Relaxed structures from a DFT study of interstitial Fe in CdS (P63mc)

They can include metastable forms and reference structures, such as a clean host or a free molecule. Learned potentials proposed many of the starting structures, and made any amorphous part.

A periodic cell (Cd24FeS24, charge +2, atomic moments summing to 3.7 μB), relaxed in r2SCAN+rVV10:
49
Lattice="8.2872 0 -6.7361 -4.1436 7.1769 -6.7361 4.1436 7.1769 6.7361" pbc="T T T"
Cd 4.211 4.833 -10.077
Cd 2.151 8.344 -10.072
S 4.156 4.749 -7.572
S 6.146 8.324 -7.565
S 2.074 8.311 -7.54
Cd 8.056 9.761 -6.955
Cd 4.085 2.405 -6.684
Cd 2.094 5.933 -6.705
Cd 6.215 5.941 -6.727
Cd -2.017 5.984 -6.736
Cd 0.036 9.497 -6.687
Cd 4.093 9.542 -6.702
Cd 6.194 13.125 -6.672
Cd 8.331 2.371 -6.625
S 8.374 9.505 -4.276
S 4.251 2.388 -4.178
S -2.02 5.955 -4.213
S 6.27 5.987 -4.211
S 4.176 9.597 -4.157
S 6.271 13.121 -4.163
S 8.344 2.419 -4.126
S 2.16 6.003 -4.149
S -0.002 9.6 -4.136
Cd 2.095 8.402 -3.457
Cd 0.07 4.83 -3.391
Cd 4.225 4.762 -3.367
Cd -2.058 8.33 -3.363
Cd 6.209 8.348 -3.37
Cd 2.226 1.218 -3.292
Cd 8.274 4.781 -3.301
Cd 4.177 11.985 -3.331
S -0.048 4.709 -0.861
S 6.222 8.363 -0.857
S 0.002 12.098 -0.909
S 2.083 1.2 -0.781
S 4.285 4.707 -0.824
S 8.316 4.753 -0.798
S 4.159 11.927 -0.806
S 2 8.319 -0.704
S 10.352 8.373 -0.635
Cd 2.131 5.675 -0.212
Cd 6.287 6.007 0.025
Cd 4.183 9.554 -0.005
Fe 1.257 7.901 1.41
S 6.282 6.037 2.544
S 2.047 6.08 2.473
S 4.33 9.613 2.527
Cd 4.248 4.83 3.302
Cd 2.47 8.556 3.736

A periodic cell (Cd24FeS24, charge +2, atomic moments summing to 3.7 μB), relaxed in r2SCAN+rVV10:
49
Lattice="8.2872 0 -6.7361 -4.1436 7.1769 -6.7361 4.1436 7.1769 6.7361" pbc="T T T"
Cd 4.171 4.841 -10.09
Cd 2.007 8.322 -9.954
S 4.155 4.792 -7.569
S 6.237 8.306 -7.412
S 2.011 8.37 -7.45
Cd 6.243 5.891 -6.711
Cd 2.096 5.966 -6.694
Cd 4.133 9.55 -6.696
Cd 8.286 9.577 -6.683
Cd 6.281 13.175 -6.695
Cd 8.487 2.5 -6.029
S 4.241 2.415 -4.266
S -2.087 6.044 -4.266
S 2.151 5.996 -4.161
S 6.273 5.957 -4.189
S -0.017 9.555 -4.191
S 4.157 9.568 -4.15
S 6.241 13.194 -4.18
S 8.263 9.617 -4.149
S 8.323 2.395 -3.673
Cd 0.01 4.923 -3.557
Cd 10.234 8.26 -3.56
Cd 6.21 8.344 -3.362
Cd 2.075 8.403 -3.357
Cd -0.009 11.934 -3.352
Cd 4.21 4.777 -3.348
Cd 4.204 11.953 -3.35
Cd 8.299 4.9 -3.167
Cd -1.938 8.315 -3.169
Fe -0.112 2.294 -1.932
S 1.891 1.3 -0.907
S -0.015 4.548 -0.91
S 10.557 8.452 -0.862
S 4.151 4.756 -0.827
S 2.032 8.323 -0.8
S 6.27 8.334 -0.803
S -0.003 11.944 -0.83
S 4.141 11.986 -0.793
S 8.324 4.82 -0.673
Cd 4.148 9.542 -0.231
Cd 2.05 5.902 -0.082
Cd 8.337 9.585 -0.074
Cd 2.04 13.19 -0.082
Cd 4.075 2.392 0.023
Cd 6.193 5.948 0.058
S 2.06 5.891 2.471
S 4.167 9.561 2.515
S 6.226 5.928 2.592
Cd 6.389 8.32 3.187

A periodic cell (Cd24FeS24, charge +1, atomic moments summing to 2.8 μB), relaxed in r2SCAN+rVV10:
49
Lattice="8.2872 0 -6.7361 -4.1436 7.1769 -6.7361 4.1436 7.1769 6.7361" pbc="T T T"
Cd 4.204 4.833 -10.086
Cd 2.125 8.34 -10.095
S 4.146 4.758 -7.569
S 2.055 8.31 -7.561
S 6.135 8.313 -7.592
Cd 8.076 9.72 -6.931
Cd 2.076 5.935 -6.708
Cd 6.223 5.937 -6.727
Cd 0.022 9.507 -6.694
Cd 4.084 9.526 -6.713
Cd 6.184 13.096 -6.684
S 8.291 9.586 -4.255
S 4.232 2.392 -4.199
S 8.327 2.394 -4.15
S -2.019 5.959 -4.223
S 2.139 6.008 -4.164
S 6.261 5.973 -4.207
S 0.002 9.603 -4.154
S 4.15 9.553 -4.173
S 6.242 13.117 -4.169
Cd 0.066 4.793 -3.413
Cd 4.205 4.769 -3.378
Cd 8.318 4.784 -3.356
Cd -2.05 8.341 -3.384
Cd 6.221 8.349 -3.382
Cd 2.066 8.393 -3.368
Cd 2.214 1.188 -3.327
Cd 4.172 11.935 -3.336
S -0.052 4.698 -0.882
S 6.214 8.345 -0.857
S -0.014 12.06 -0.934
S 2.091 1.167 -0.805
S 4.244 4.708 -0.842
S 8.3 4.734 -0.832
S 4.155 11.904 -0.806
S 2.013 8.304 -0.738
S 10.362 8.355 -0.633
Cd 2.1 5.745 -0.19
Cd 6.267 5.977 0.007
Cd 4.144 9.512 -0.005
Cd 8.23 9.572 0.019
Cd 2.099 13.121 -0.015
Cd 0.061 2.361 0.081
Fe 1.178 8.016 1.464
S 2.037 6.045 2.417
S 6.285 5.997 2.533
S 4.311 9.573 2.532
Cd 4.163 4.87 3.252
Cd 2.38 8.507 3.705

A periodic cell (Cd24FeS24, charge +3, atomic moments summing to 4.5 μB), relaxed in r2SCAN+rVV10:
49
Lattice="8.2872 0 -6.7361 -4.1436 7.1769 -6.7361 4.1436 7.1769 6.7361" pbc="T T T"
Cd 6.183 8.33 -10.105
Cd 4.247 4.734 -9.901
Cd 2.068 8.482 -9.937
S 6.183 8.362 -7.587
S 4.151 4.708 -7.414
S 2.08 8.392 -7.444
Cd -2.148 5.993 -6.689
Cd 2.043 5.952 -6.698
Cd 6.185 5.995 -6.688
Cd -0.042 9.512 -6.691
Cd 4.167 9.541 -6.707
Cd 6.162 13.011 -5.969
S 8.26 2.284 -4.296
S 8.225 9.651 -4.287
S 4.184 2.361 -4.197
S -2.118 5.95 -4.186
S 2.068 5.976 -4.155
S 6.16 6.034 -4.155
S -0.013 9.491 -4.159
S 4.147 9.624 -4.204
Cd 8.125 4.656 -3.655
Cd 0.18 11.876 -3.624
S 6.206 13.148 -3.625
Cd 2.131 1.168 -3.369
Cd 4.114 4.748 -3.373
Cd -0.013 4.816 -3.366
Cd 2.124 8.359 -3.371
Cd 6.205 8.435 -3.371
Cd 4.031 11.892 -3.16
Fe 10.347 5.969 -1.89
S 8.51 4.869 -0.954
S 2.059 1.145 -0.852
S 10.321 8.064 -0.922
S 6.215 8.363 -0.854
S -0.247 12.08 -0.935
S -0.069 4.73 -0.799
S 4.179 4.726 -0.806
S 2.068 8.397 -0.807
S 4.049 11.938 -0.675
Cd 2.058 5.949 -0.292
Cd -0.01 2.311 -0.101
Cd 6.239 5.986 -0.103
Cd -0.048 9.545 -0.089
Cd 8.262 9.486 0.036
Cd 4.167 9.532 0.058
S 6.313 5.989 2.44
S 2.069 5.982 2.581
S 4.215 9.577 2.588
Cd 2.047 8.575 3.154

A periodic cell (Cd24FeS24, charge +3, atomic moments summing to 4.5 μB), relaxed in r2SCAN+rVV10:
49
Lattice="8.2872 0 -6.7361 -4.1436 7.1769 -6.7361 4.1436 7.1769 6.7361" pbc="T T T"
Cd 6.188 8.462 -10.092
Cd 3.907 4.912 -9.946
S 6.102 8.295 -7.59
S 4.076 4.775 -7.498
S 2.009 8.36 -7.548
Cd 8.149 9.481 -6.919
Cd 4.145 2.397 -6.688
Cd 8.218 2.413 -6.703
Cd 6.162 5.935 -6.708
Cd 1.999 5.997 -6.712
Cd 4.065 9.551 -6.724
Cd 6.16 13.104 -6.703
S -2.088 5.764 -4.26
S 8.237 2.324 -4.191
S 4.082 2.469 -4.181
S 6.282 5.994 -4.198
S 2.156 6.051 -4.19
S 0.01 9.496 -4.176
S 4.194 9.629 -4.183
S 8.479 9.669 -4.249
S 6.1 13.209 -4.18
Cd 6.14 8.322 -3.35
Cd 2.144 1.169 -3.337
Cd 6.128 1.242 -3.327
Cd 8.275 4.705 -3.333
Cd 4.209 4.841 -3.321
Cd 2.138 8.424 -3.338
Cd -0.01 11.884 -3.336
Cd 4.059 11.999 -3.324
Cd 0.219 4.925 -3.203
Cd 10.348 8.116 -3.2
S 2.02 1.305 -0.838
S 8.267 4.745 -0.818
S -0.024 4.802 -0.762
S 4.122 4.806 -0.807
S 6.297 8.317 -0.848
S 10.332 8.339 -0.752
S 2.058 8.399 -0.772
S -0.023 11.927 -0.767
S 4.062 11.941 -0.758
Cd 4.248 9.493 -0.181
Cd 2.008 13.292 -0.181
Cd 4.141 2.43 0.021
Cd 6.212 5.923 0.022
Cd 2.074 5.989 0.025
Fe 2.066 10.774 1.804
S 2.066 5.874 2.548
S 3.94 9.688 2.481
S 6.13 6.006 2.564

A periodic cell (Cd24FeS24, charge +3, atomic moments summing to 4.5 μB), relaxed in r2SCAN+rVV10:
49
Lattice="8.2872 0 -6.7361 -4.1436 7.1769 -6.7361 4.1436 7.1769 6.7361" pbc="T T T"
Fe 4.12 7.219 -8.322
S 4.114 5.044 -7.686
S 2.227 8.282 -7.654
S 6.01 8.279 -7.665
Cd 1.846 5.858 -6.614
Cd 6.389 5.86 -6.622
Cd 4.12 9.82 -6.601
S 0.09 9.621 -4.252
S 8.284 2.349 -4.162
S 4.033 2.481 -4.24
S -2.104 5.983 -4.184
S 2.027 5.992 -4.164
S 6.228 5.963 -4.169
S 8.253 9.482 -4.245
S 4.145 9.596 -4.154
S 6.208 13.199 -4.193
Cd 6.078 1.282 -3.571
Cd -1.952 8.42 -3.588
Cd 8.255 11.859 -3.591
Cd -0.033 4.752 -3.372
Cd 8.318 4.768 -3.374
Cd 4.123 4.852 -3.375
Cd 6.184 8.348 -3.374
Cd 2.094 8.376 -3.364
Cd 4.122 12.005 -3.37
S 4.175 4.776 -0.864
S 8.257 4.888 -0.854
S 2.003 8.305 -0.854
S 6.141 8.425 -0.862
S 4.038 11.907 -0.851
S 2.095 1.143 -0.837
S 0.05 4.721 -0.847
S 10.354 8.431 -0.849
S -0.083 11.938 -0.85
Cd 0.034 2.347 0.004
Cd 4.048 2.45 -0.015
Cd 2.1 5.934 0.008
Cd 6.172 6.043 0.007
Cd 10.341 6.037 -0.02
Cd 8.238 9.38 0.018
Cd 4.045 9.526 0.012
Cd 0.072 9.603 -0.008
Cd 1.994 13.115 -0.01
S 2.065 5.962 2.523
S 6.22 6.011 2.522
S 4.1 9.57 2.526
Cd 4.157 4.84 3.347
Cd 2.07 8.338 3.344
Cd 6.147 8.377 3.361

A periodic cell (Cd24FeS24, charge +3, net moment 5 μB), relaxed in HSE06:
49
Lattice="8.2872 0 -6.7361 -4.1436 7.1769 -6.7361 4.1436 7.1769 6.7361" pbc="T T T"
Fe 2.199 5.891 -8.521
S 4.022 4.865 -7.672
S 2.074 8.082 -7.657
S 6.265 8.314 -7.599
Cd 4.2 9.456 -6.805
Cd 6.196 6.001 -6.67
Cd 8.292 9.495 -6.664
Cd 1.343 6.322 -5.888
S 4.133 2.42 -4.28
S -1.846 5.954 -4.313
S 4.177 9.473 -4.267
S 6.254 5.953 -4.17
S 0.12 9.483 -4.241
S 8.401 2.349 -4.14
S 8.349 9.478 -4.148
S 6.331 13.106 -4.071
S 2.087 5.992 -3.691
Cd 4.066 11.86 -3.697
Cd 6.23 1.334 -3.629
Cd 8.634 11.834 -3.523
Cd 2.106 1.201 -3.377
Cd 8.33 4.764 -3.362
Cd -1.948 8.316 -3.38
Cd 6.247 8.336 -3.355
Cd 0.03 11.873 -3.41
Cd 4.264 4.739 -3.316
Cd -0.004 4.662 -3.099
Cd 2.153 8.483 -3.143
S 2.115 1.163 -0.855
S 4.392 12.036 -0.946
S 8.258 4.696 -0.793
S 4.164 4.751 -0.799
S 6.225 8.353 -0.842
S 10.396 8.362 -0.786
S 0.04 11.862 -0.844
S 2.145 8.409 -0.669
S -0.039 4.74 -0.637
Cd 10.372 5.92 -0.294
Cd 8.277 9.534 -0.083
Cd 2.036 13.142 -0.112
Cd 4.118 2.404 -0.018
Cd 2.087 5.964 0.043
Cd 6.211 5.976 0
Cd 0.065 2.327 0.066
Cd 4.244 9.554 0.078
S 6.209 5.991 2.538
S 2.123 5.928 2.586
S 4.19 9.585 2.58
Cd 2.168 8.304 3.383

A periodic cell (Cd24FeS24, charge +2, net moment 4 μB), relaxed in HSE06:
49
Lattice="8.2872 0 -6.7361 -4.1436 7.1769 -6.7361 4.1436 7.1769 6.7361" pbc="T T T"
Fe 4.166 7.197 -11.345
S 4.146 4.775 -7.508
S 2.073 8.392 -7.509
S 6.245 8.383 -7.512
Cd 2.079 5.994 -6.725
Cd 6.218 5.982 -6.728
Cd 4.164 9.572 -6.727
S 8.31 2.283 -4.252
S 6.351 13.241 -4.253
S 4.096 2.455 -4.229
S 6.223 5.949 -4.208
S 2.054 6.04 -4.206
S -2.161 6.063 -4.25
S 8.314 9.505 -4.228
S 0.098 9.631 -4.228
S 4.223 9.602 -4.208
Cd 2.043 1.243 -3.406
Cd 0.097 4.755 -3.355
Cd 4.115 4.837 -3.372
Cd 8.312 4.881 -3.358
Cd 6.243 8.333 -3.37
Cd 2.152 8.424 -3.369
Cd 4.088 11.941 -3.354
Cd 6.026 1.334 -3.222
Cd -1.835 8.511 -3.226
Cd 8.308 11.739 -3.223
S 2.08 1.215 -0.866
S -0.008 4.822 -0.855
S 4.146 4.795 -0.852
S 8.279 4.76 -0.857
S 2.092 8.382 -0.851
S 6.228 8.37 -0.85
S 10.363 8.365 -0.865
S 0.027 11.964 -0.867
S 4.19 11.966 -0.854
Cd -0.002 2.429 -0.154
Cd 10.35 5.953 -0.152
Cd 2.118 13.159 -0.149
Cd 4.123 2.428 -0.016
Cd 2.09 5.997 -0.039
Cd 6.21 5.986 -0.043
Cd 8.293 9.53 -0.018
Cd 0.054 9.586 -0.016
Cd 4.162 9.559 -0.039
S 2.106 5.941 2.499
S 6.28 6.038 2.496
S 4.115 9.602 2.5
Cd 4.221 4.84 3.33
Cd 2.102 8.325 3.331

A periodic cell (Cd24FeS24, charge +1, net moment 3 μB), relaxed in HSE06:
49
Lattice="8.2872 0 -6.7361 -4.1436 7.1769 -6.7361 4.1436 7.1769 6.7361" pbc="T T T"
Fe 3.974 7.348 -11.22
S 4.153 4.765 -7.513
S 2.078 8.391 -7.484
S 6.254 8.372 -7.513
Cd 2.081 5.979 -6.724
Cd 6.227 5.97 -6.719
Cd 4.179 9.58 -6.729
S 8.433 2.408 -4.266
S -2.187 6.075 -4.251
S 6.318 13.096 -4.261
S 4.152 2.424 -4.218
S 2.041 6.009 -4.198
S 6.204 5.974 -4.193
S 8.337 9.509 -4.23
S 0.106 9.605 -4.219
S 4.214 9.616 -4.202
Cd 2.058 1.252 -3.425
Cd -0.04 4.826 -3.393
Cd 4.106 4.813 -3.375
Cd 8.292 4.861 -3.365
Cd 2.165 8.4 -3.382
Cd 6.252 8.368 -3.378
Cd 4.116 11.992 -3.37
Cd -1.87 8.482 -3.251
Cd 8.316 11.783 -3.256
Cd 6.102 1.288 -3.215
S 2.094 1.2 -0.893
S -0.019 4.791 -0.869
S 8.3 4.774 -0.854
S 2.099 8.368 -0.855
S 6.237 8.376 -0.85
S 10.372 8.355 -0.889
S 0.042 11.95 -0.894
S 4.173 11.974 -0.854
S 4.146 4.786 -0.849
Cd 0.014 2.388 -0.114
Cd 6.221 5.981 -0.054
Cd 10.394 5.954 -0.105
Cd 2.098 13.163 -0.087
Cd 4.114 2.413 -0.005
Cd 2.066 5.975 -0.05
Cd 8.318 9.524 -0.013
Cd 0.057 9.586 -0.02
Cd 4.163 9.567 -0.043
S 2.095 5.947 2.489
S 6.259 6.039 2.484
S 4.133 9.623 2.493
Cd 4.205 4.823 3.308
Cd 2.128 8.328 3.312

A periodic cell (Cd24FeS24, net moment 2 μB), relaxed in HSE06:
49
Lattice="8.2872 0 -6.7361 -4.1436 7.1769 -6.7361 4.1436 7.1769 6.7361" pbc="T T T"
Fe 4.207 7.191 -11.071
Cd 4.171 4.681 -9.97
S 4.13 4.756 -7.482
S 2.038 8.372 -7.494
S 6.23 8.375 -7.48
Cd 2.053 5.973 -6.703
Cd 6.199 5.968 -6.698
Cd 4.132 9.551 -6.709
S 8.29 2.381 -4.31
S -2.058 5.996 -4.335
S 6.255 13.185 -4.312
S 4.14 2.413 -4.219
S 2.059 5.997 -4.181
S 6.221 5.973 -4.177
S 0.03 9.585 -4.226
S 4.169 9.587 -4.187
S 8.298 9.568 -4.209
Cd 0.001 4.773 -3.389
Cd 4.13 4.793 -3.38
Cd 8.303 4.788 -3.387
Cd 2.093 8.397 -3.38
Cd 6.236 8.37 -3.382
Cd 4.167 11.986 -3.411
Cd 6.122 1.26 -3.251
Cd -1.936 8.449 -3.226
S 2.046 1.198 -0.929
S 8.267 4.734 -0.87
S -0.046 4.8 -0.874
S 10.347 8.346 -0.923
S 6.221 8.357 -0.852
S 0.001 11.955 -0.932
S 4.174 11.963 -0.892
S 4.114 4.769 -0.849
S 2.057 8.383 -0.85
Cd 2.083 13.151 -0.154
Cd -0.028 2.397 -0.129
Cd 10.343 5.948 -0.129
Cd 2.041 5.98 -0.067
Cd 6.201 5.958 -0.071
Cd 4.146 9.568 -0.073
Cd 4.069 2.382 -0.018
Cd 8.309 9.507 -0.01
Cd 0.023 9.618 0.002
S 2.066 5.961 2.471
S 6.253 5.99 2.467
S 4.137 9.589 2.465
Cd 4.171 4.814 3.27
Cd 2.09 8.352 3.281
Cd 6.202 8.384 3.273

A periodic cell (Cd24FeS24, charge +1, net moment 3 μB), relaxed in DD-RSH-CAM:
49
Lattice="8.2872 0 -6.7361 -4.1436 7.1769 -6.7361 4.1436 7.1769 6.7361" pbc="T T T"
Fe 3.899 7.378 -11.274
S 4.157 4.76 -7.512
S 2.058 8.39 -7.455
S 6.248 8.383 -7.51
Cd 2.09 5.976 -6.727
Cd 6.221 5.98 -6.726
Cd 4.167 9.572 -6.73
S 8.496 2.442 -4.298
S 6.307 13.024 -4.282
S 4.129 2.432 -4.215
S 2.046 6.004 -4.204
S 6.208 5.965 -4.202
S -2.197 6.081 -4.227
S 8.34 9.483 -4.231
S 0.128 9.618 -4.21
S 4.218 9.597 -4.203
Cd 2.055 1.243 -3.413
Cd -0.041 4.831 -3.417
Cd 4.109 4.815 -3.374
Cd 8.306 4.874 -3.379
Cd 2.168 8.387 -3.382
Cd 6.251 8.355 -3.376
Cd 4.107 11.96 -3.364
Cd 8.32 11.753 -3.256
Cd 6.077 1.305 -3.192
Cd -1.844 8.491 -3.248
S 2.088 1.194 -0.88
S -0.014 4.829 -0.893
S 8.272 4.76 -0.872
S 2.103 8.377 -0.855
S 10.387 8.351 -0.872
S 0.044 11.96 -0.878
S 4.141 4.788 -0.847
S 6.243 8.376 -0.847
S 4.177 11.969 -0.849
Cd 0.023 2.443 -0.148
Cd 10.357 5.927 -0.129
Cd 2.111 13.158 -0.068
Cd 4.102 2.418 0.008
Cd 2.074 5.987 -0.046
Cd 6.212 5.985 -0.047
Cd 8.326 9.522 -0.008
Cd 0.055 9.589 -0.02
Cd 4.17 9.565 -0.037
S 2.111 5.957 2.495
S 6.27 6.035 2.489
S 4.138 9.623 2.501
Cd 4.213 4.83 3.324
Cd 2.135 8.333 3.328

A periodic cell (Cd24FeS24, net moment 2 μB), relaxed in DD-RSH-CAM:
49
Lattice="8.2872 0 -6.7361 -4.1436 7.1769 -6.7361 4.1436 7.1769 6.7361" pbc="T T T"
Fe 4.182 7.184 -11.139
S 2.044 8.362 -7.554
S 4.14 4.766 -7.545
S 6.209 8.376 -7.539
Cd 2.068 5.97 -6.739
Cd 6.199 5.98 -6.731
Cd 4.118 9.551 -6.74
S 8.309 2.401 -4.267
S -2.05 6.004 -4.282
S 6.231 13.16 -4.261
S 4.093 2.437 -4.243
S 2.066 6.008 -4.216
S 6.215 5.966 -4.209
S 8.303 9.508 -4.237
S 0.079 9.614 -4.248
S 4.18 9.576 -4.216
Cd 0.03 4.774 -3.387
Cd 4.129 4.814 -3.38
Cd 8.3 4.816 -3.377
Cd 2.114 8.39 -3.381
Cd 6.223 8.354 -3.381
Cd 4.135 11.959 -3.396
Cd 6.078 1.288 -3.314
Cd -1.899 8.481 -3.287
Cd 8.309 11.799 -3.3
S 2.039 1.182 -0.874
S 8.25 4.749 -0.861
S -0.024 4.819 -0.87
S 4.116 4.774 -0.853
S 2.062 8.376 -0.855
S 6.213 8.353 -0.855
S 10.362 8.35 -0.867
S 4.176 11.935 -0.876
S -0.007 11.967 -0.877
Cd -0.018 2.437 -0.095
Cd 10.315 5.943 -0.083
Cd 2.11 13.124 -0.113
Cd 4.092 2.379 -0.041
Cd 2.059 5.988 -0.041
Cd 6.188 5.964 -0.044
Cd 4.145 9.547 -0.045
Cd 8.295 9.53 -0.037
Cd 0.005 9.594 -0.03
S 2.082 5.963 2.496
S 6.245 6.003 2.493
S 4.132 9.583 2.493
Cd 4.174 4.824 3.323
Cd 2.102 8.343 3.334
Cd 6.191 8.383 3.326

A periodic cell (Cd24FeS24, charge +3, net moment 5 μB), relaxed in HSE06:
49
Lattice="8.2872 0 -6.7361 -4.1436 7.1769 -6.7361 4.1436 7.1769 6.7361" pbc="T T T"
Fe 2.228 5.891 -8.31
S 4.124 4.83 -7.694
S 2.075 8.11 -7.612
S 6.253 8.295 -7.612
Cd 6.231 5.977 -6.673
Cd 4.193 9.419 -6.746
Cd 8.296 9.43 -6.67
Cd 0.595 6.804 -5.772
S -1.778 5.97 -4.395
S 4.145 2.404 -4.256
S 0.142 9.362 -4.329
S 8.384 2.346 -4.154
S 6.294 5.974 -4.175
S 4.213 9.488 -4.222
S 8.393 9.47 -4.161
S 2.099 5.98 -4.013
S 6.369 13.097 -3.921
Cd 4.107 11.866 -3.583
Cd 6.231 1.308 -3.547
Cd 0.042 11.794 -3.46
Cd 8.67 11.836 -3.526
Cd 4.247 4.777 -3.427
Cd -1.991 8.313 -3.386
Cd 8.326 4.743 -3.33
Cd 6.286 8.354 -3.329
Cd 2.235 8.357 -3.16
Cd 0.129 4.671 -3.131
S 2.141 1.145 -0.855
S 4.161 4.854 -0.886
S -0.021 11.793 -0.886
S 4.388 12.047 -0.888
S 8.248 4.662 -0.768
S 10.41 8.323 -0.756
S 6.251 8.376 -0.814
S 0.008 4.74 -0.668
S 2.175 8.421 -0.69
Cd 10.345 5.891 -0.261
Cd 1.946 13.084 -0.232
Cd 4.103 2.544 -0.124
Cd 8.31 9.555 -0.057
Cd 6.235 5.994 0.009
Cd 0.072 2.325 0.053
Cd 2.088 5.999 0.062
Cd 4.266 9.591 0.104
S 6.219 5.942 2.55
S 2.134 5.887 2.594
S 4.188 9.56 2.604
Cd 6.255 8.347 3.336
Cd 2.181 8.268 3.416

A periodic cell (Cd24FeS24, charge +2, net moment 4 μB), relaxed in HSE06:
49
Lattice="8.2872 0 -6.7361 -4.1436 7.1769 -6.7361 4.1436 7.1769 6.7361" pbc="T T T"
Fe 4.185 7.195 -12.318
S 6.24 8.462 -7.557
S 4.219 4.736 -7.544
S 2.002 8.358 -7.546
Cd 4.176 2.347 -6.666
Cd 2.187 5.984 -6.731
Cd 6.187 6.08 -6.729
Cd 4.095 9.499 -6.731
Cd -0.049 9.58 -6.665
Cd 8.323 9.625 -6.67
S 8.283 2.228 -4.345
S -2.204 6.084 -4.347
S 6.411 13.257 -4.331
S 6.197 5.954 -4.213
S 2.083 6.053 -4.215
S 4.222 9.571 -4.216
S 4.088 2.423 -4.14
S 8.327 9.512 -4.143
S 0.07 9.634 -4.138
Cd 8.261 4.755 -3.467
Cd 0.015 4.866 -3.472
Cd 4.243 11.959 -3.474
Cd 2.044 1.225 -3.278
Cd 6.126 1.257 -3.303
Cd 4.112 4.819 -3.325
Cd 6.244 8.328 -3.326
Cd 10.387 8.341 -3.283
Cd -1.962 8.448 -3.314
Cd 2.144 8.426 -3.326
Cd 8.317 11.856 -3.3
Cd 0.065 12.005 -3.285
S 8.118 4.677 -0.927
S 0.006 5.024 -0.931
S 4.362 11.865 -0.932
S 4.085 4.774 -0.792
S 6.277 8.326 -0.793
S 2.101 8.457 -0.793
S 1.964 1.157 -0.693
S 10.471 8.31 -0.699
S 0.033 12.096 -0.699
Cd -0.016 2.717 -0.198
Cd 10.123 5.82 -0.177
Cd 2.372 13.03 -0.205
Cd 6.137 5.961 0.064
Cd 2.114 6.085 0.063
Cd 4.223 9.509 0.063
S 2.09 5.947 2.604
S 6.287 6.013 2.603
S 4.125 9.614 2.603

A periodic cell (Cd24FeS24, charge +3, net moment 5 μB), relaxed in DD-RSH-CAM:
49
Lattice="8.2872 0 -6.7361 -4.1436 7.1769 -6.7361 4.1436 7.1769 6.7361" pbc="T T T"
Fe 2.246 5.884 -8.288
S 4.171 4.809 -7.708
S 2.051 8.121 -7.614
S 6.253 8.3 -7.614
Cd 4.184 9.411 -6.754
Cd 6.24 5.986 -6.664
Cd 8.299 9.421 -6.671
Cd 0.562 6.819 -5.763
S -1.757 5.969 -4.413
S 4.14 2.41 -4.256
S 0.147 9.349 -4.331
S 8.388 2.351 -4.153
S 6.293 5.973 -4.166
S 4.213 9.479 -4.229
S 8.394 9.466 -4.162
S 2.097 5.982 -4.032
S 6.368 13.093 -3.916
Cd 6.228 1.312 -3.562
Cd 4.101 11.86 -3.596
Cd 0.043 11.779 -3.463
Cd 8.69 11.837 -3.548
Cd 4.241 4.783 -3.423
Cd -1.989 8.306 -3.388
Cd 8.328 4.745 -3.324
Cd 6.285 8.355 -3.326
Cd 2.238 8.348 -3.158
Cd 0.14 4.676 -3.126
S 4.158 4.871 -0.885
S -0.036 11.779 -0.891
S 4.375 12.059 -0.886
S 2.151 1.145 -0.849
S 8.246 4.659 -0.76
S 10.413 8.326 -0.751
S 6.241 8.374 -0.812
S 0.01 4.742 -0.664
S 2.183 8.416 -0.687
Cd 10.344 5.89 -0.256
Cd 1.933 13.08 -0.253
Cd 4.099 2.562 -0.118
Cd 8.306 9.547 -0.059
Cd 6.235 5.996 0.012
Cd 0.078 2.327 0.054
Cd 2.086 6.001 0.073
Cd 4.263 9.601 0.107
S 2.14 5.884 2.603
S 6.211 5.948 2.555
S 4.182 9.565 2.606
Cd 6.251 8.354 3.337
Cd 2.18 8.266 3.42

A periodic cell (Cd24FeS24, charge +2, net moment 4 μB), relaxed in DD-RSH-CAM:
49
Lattice="8.2872 0 -6.7361 -4.1436 7.1769 -6.7361 4.1436 7.1769 6.7361" pbc="T T T"
Fe 4.174 7.192 -12.337
S 1.995 8.357 -7.551
S 4.221 4.735 -7.547
S 6.242 8.465 -7.545
Cd 4.174 2.349 -6.664
Cd 2.192 5.984 -6.729
Cd 6.186 6.083 -6.728
Cd 4.091 9.493 -6.731
Cd -0.055 9.577 -6.666
S 6.407 13.253 -4.356
S 8.302 2.238 -4.341
S -2.187 6.095 -4.34
S 6.196 5.954 -4.212
S 2.085 6.055 -4.213
S 4.224 9.568 -4.215
S 4.095 2.418 -4.134
S 8.327 9.521 -4.139
S 0.068 9.633 -4.139
Cd 8.262 4.754 -3.472
Cd 0.014 4.868 -3.475
Cd 4.237 11.955 -3.477
Cd 2.046 1.23 -3.27
Cd 6.147 1.258 -3.309
Cd 4.111 4.816 -3.325
Cd 6.249 8.327 -3.326
Cd 10.381 8.341 -3.277
Cd -1.962 8.446 -3.301
Cd 2.142 8.429 -3.325
Cd 8.329 11.873 -3.305
Cd 0.065 12 -3.278
S 8.1 4.667 -0.934
S 0.006 5.039 -0.937
S 4.377 11.859 -0.939
S 4.081 4.772 -0.791
S 6.277 8.324 -0.792
S 2.106 8.457 -0.791
S 1.949 1.149 -0.68
S 10.462 8.313 -0.696
S 0.033 12.088 -0.696
Cd -0.027 2.731 -0.199
Cd 10.112 5.813 -0.216
Cd 2.378 13.014 -0.203
Cd 6.131 5.961 0.068
Cd 2.113 6.088 0.067
Cd 4.226 9.508 0.068
Cd 0.041 9.623 0.069
S 2.093 5.949 2.609
S 6.284 6.017 2.61
S 4.125 9.612 2.61
